Relaxed structures: Fe2Pd5

A uniaxial stress strained Fe2Pd5 along [010]. Positive strain is tensile. Indices refer to the conventional cell of the ordered crystal (C2/c). On the hexagonal axes of the simpler crystal in which Fe and Pd aren't told apart, [010] is of the type <10-10>. The atoms and the rest of the lattice relaxed, so that the only stress is the imposed one.

Fe2Pd5 (C2/c), -0.8% uniaxial strain along [010], spin-polarized, relaxed in PBEsol (VASP):
{"group": "C2/c", "cell": {"a": 12.073, "b": 4.603, "c": 7.009, "beta": 94.23}, "sites": [["Fe", "8f", 0.0766, 0.1772, 0.1055], ["Pd", "4e", 0, 0.3032, 0.75], ["Pd", "8f", 0.1324, 0.3217, 0.4587], ["Pd", "8f", 0.2145, 0.1685, 0.8224]]}

Fe2Pd5 (C2/c), -1.6% uniaxial strain along [010], spin-polarized, relaxed in PBEsol (VASP):
{"group": "C2/c", "cell": {"a": 12.112, "b": 4.565, "c": 7.032, "beta": 94.39}, "sites": [["Fe", "8f", 0.0771, 0.1795, 0.1058], ["Pd", "4e", 0, 0.3018, 0.75], ["Pd", "8f", 0.132, 0.32, 0.4591], ["Pd", "8f", 0.2145, 0.1705, 0.8223]]}

Fe2Pd5 (C2/c), -2.4% uniaxial strain along [010], spin-polarized, relaxed in PBEsol (VASP):
{"group": "C2/c", "cell": {"a": 12.15, "b": 4.528, "c": 7.056, "beta": 94.59}, "sites": [["Fe", "8f", 0.0775, 0.1817, 0.1061], ["Pd", "4e", 0, 0.3004, 0.75], ["Pd", "8f", 0.1317, 0.3182, 0.4594], ["Pd", "8f", 0.2145, 0.1726, 0.8224]]}

Fe2Pd5 (C2/c), -2.4% uniaxial strain along [010], other dimensions held, spin-polarized, relaxed in PBEsol (VASP):
{"group": "C2/c", "cell": {"a": 12.039, "b": 4.528, "c": 6.989, "beta": 94.11}, "sites": [["Fe", "8f", 0.0763, 0.1789, 0.1063], ["Pd", "4e", 0, 0.3035, 0.75], ["Pd", "8f", 0.1325, 0.3203, 0.4595], ["Pd", "8f", 0.2145, 0.1708, 0.8225]]}
